Relaxed structures: PdSe

The crystal structure of PdSe was changed from P42/m to rocksalt, wurtzite or zinc blende. The composition was held, and the atoms and the lattice relaxed within each structure's symmetry.

PdSe (Fm-3m), relaxed in r2SCAN (VASP):
{"group": "Fm-3m", "cell": {"a": 5.254}, "sites": [["Pd", "4a", 0, 0, 0], ["Se", "4b", 0, 0, 0.5]]}

PdSe (P63mc), unstable to distortion according to a learned potential, relaxed in r2SCAN (VASP):
{"group": "P6_3mc", "cell": {"a": 3.74, "c": 7.257}, "sites": [["Pd", "2b", "1/3", "2/3", 0.0169], ["Se", "2b", "1/3", "2/3", 0.3591]]}

PdSe (P63mc), unstable to distortion according to a learned potential, relaxed in PBEsol (VASP):
{"group": "P6_3mc", "cell": {"a": 3.677, "c": 7.26}, "sites": [["Pd", "2b", "1/3", "2/3", 0.0187], ["Se", "2b", "1/3", "2/3", 0.3573]]}

PdSe (F-43m), unstable to distortion according to a learned potential, relaxed in r2SCAN (VASP):
{"group": "F-43m", "cell": {"a": 5.65}, "sites": [["Pd", "4a", 0, 0, 0], ["Se", "4d", 0.25, 0.25, 0.75]]}
